Relaxed structures: Y2CuS2Te2O14

In Y2CuS2Te2O14, a fraction x of the Y atoms was replaced by Sc. Every composition used one cell of 21 atoms with 2 of these sites, and the atoms and the lattice relaxed.

Y2CuS2Te2O14 (P-1), spin-polarized, relaxed in r2SCAN (VASP):
{"group": "P-1", "cell": {"a": 5.158, "b": 7.832, "c": 8.117, "alpha": 62.33, "beta": 74.04, "gamma": 85.19}, "sites": [["Cu", "1a", 0, 0, 0], ["O", "2i", 0.1423, 0.7437, 0.9375], ["O", "2i", 0.1491, 0.5842, 0.74], ["O", "2i", 0.177, 0.921, 0.5945], ["O", "2i", 0.2541, 0.9285, 0.1561], ["O", "2i", 0.2546, 0.5602, 0.3878], ["O", "2i", 0.2711, 0.1869, 0.7559], ["O", "2i", 0.4474, 0.26, 0.2858], ["S", "2i", 0.2573, 0.7462, 0.7515], ["Te", "2i", 0.4938, 0.728, 0.1518], ["Y", "2i", 0.0673, 0.2507, 0.5202]]}

Y2CuS2Te2O14 (P-1), spin-polarized, relaxed in PBEsol (VASP):
{"group": "P-1", "cell": {"a": 5.14, "b": 7.801, "c": 8.072, "alpha": 61.4, "beta": 74.32, "gamma": 84.92}, "sites": [["Cu", "1a", 0, 0, 0], ["O", "2i", 0.1518, 0.7329, 0.9451], ["O", "2i", 0.1695, 0.5781, 0.7386], ["O", "2i", 0.176, 0.9195, 0.5968], ["O", "2i", 0.252, 0.5593, 0.3851], ["O", "2i", 0.2593, 0.9357, 0.1537], ["O", "2i", 0.2653, 0.186, 0.7552], ["O", "2i", 0.4333, 0.2571, 0.2848], ["S", "2i", 0.2688, 0.743, 0.7535], ["Te", "2i", 0.499, 0.2697, 0.8539], ["Y", "2i", 0.0582, 0.2517, 0.5206]]}

YScCuS2Te2O14 (P1), spin-polarized, relaxed in PBEsol (VASP):
21
Lattice="5.0753 0.029 -0.0312 0.6773 7.7116 0.0519 2.1884 3.5743 6.7507" pbc="T T T"
O 4.553 2.278 0.406
Te 3.368 6.109 0.99
O 2.288 7.745 1.033
S 4.411 2.909 1.725
O 4.8 7.178 1.667
O 5.1 4.233 1.805
O 2.965 3.082 2.007
O 2.487 5.664 2.628
O 5.122 2.118 2.778
Y 6.357 7.538 3.233
Sc 1.639 3.903 3.517
O 5.493 5.583 4.107
O 2.862 9.242 4.062
O 4.981 8.262 4.908
O 3.07 4.139 5.001
O 2.866 7.097 5.017
S 3.528 8.432 5.128
O 5.646 3.499 5.589
Te 4.571 5.116 5.712
O 3.329 9.04 6.451
Cu 7.24 3.585 6.67

Sc2CuS2Te2O14 (P-1), spin-polarized, relaxed in PBEsol (VASP):
{"group": "P-1", "cell": {"a": 5.257, "b": 7.681, "c": 8.121, "alpha": 114.39, "beta": 106.32, "gamma": 97.74}, "sites": [["Cu", "1a", 0, 0, 0], ["O", "2i", 0.0333, 0.794, 0.7662], ["O", "2i", 0.0438, 0.2695, 0.9228], ["O", "2i", 0.098, 0.3338, 0.6654], ["O", "2i", 0.1988, 0.9847, 0.4178], ["O", "2i", 0.3379, 0.686, 0.291], ["O", "2i", 0.3877, 0.0415, 0.1298], ["O", "2i", 0.3941, 0.5924, 0.615], ["S", "2i", 0.0981, 0.7692, 0.2775], ["Sc", "2i", 0.3207, 0.2816, 0.4742], ["Te", "2i", 0.371, 0.74, 0.8666]]}
